FeNiAs8 (C2/c)

The starting structure is that of FeP4 (C2/c), with the Fe on one of its sites replaced by Ni, and P replaced by As.

VASP relaxed the atoms and the lattice in PBE, with PBE PAW potentials (Fe_pv, Ni_pv, As), a 520 eV cutoff, Gaussian smearing of 0.1 eV and 5×5×2 k-points along the computed cell's own vectors. The spins are collinear and spin–orbit coupling is left out, so no moment has an orbital part. An atom's moment is the part within a sphere round it, so the atoms' moments needn't add up to the cell's.

Computing times, on virtual CPUs of a shared server
Method | k-points | Work | Runs | Total CPU time
PBE (VASP) | 5×5×2 | 1 cell of 20 atoms, relaxed | 4 | 3.3 h
A total includes any relaxation, mostly from another method's geometry, and further runs for band edges, spin states, other properties or references, whose cells and meshes can differ.

The PBE formation energy is against the pure elements, each relaxed by the same method, and has no fitted corrections. In a test on known compounds, such values lay typically 0.05 eV per atom from measured enthalpies, and over 0.18 in one case of ten. It doesn't show whether the crystal is stable against other compounds.

The crystal is monoclinic, C2/c (No. 15), with a = 5.629 Å, b = 11.265 Å, c = 12.073 Å, β = 92.6°. These and the sites are of the conventional cell, and the computed one has 20 atoms.

Element | Site | Position | Spin moment in PBE (μB)
Fe | 4c | 1/4, 1/4, 0 | 0.00
Ni | 4e | 0, 0.0870, 3/4 | 0.00
As | 8f | 0.0529, 0.6086, 0.0208 | 0.00
As | 8f | 0.0333, 0.0993, 0.5504 | 0.00
As | 8f | 0.2967, 0.0618, 0.2839 | 0.00
As | 8f | 0.2033, 0.2637, 0.1999 | 0.00

Net spin moment of the 20-atom cell: PBE gives 0.00 μB
Formation energy: PBE gives −0.100 eV/atom
Volume: PBE gives 19.12 Å³ per atom

In PBE the state given has no atom with a moment of 0.1 μB or more, and no gap or one of under 0.1 eV. Its spins started with sizes of 3 μB on Fe and 1.5 μB on Ni. The crystal was first relaxed from a start with parallel spins, and two other patterns of signs were then tried at that geometry. Both ended with much the same moments as the first. An order that wasn't tried may lie lower. The relaxation kept the symmetry of the atoms and their starting spins. Any distortions of under 0.02 Å were then averaged out.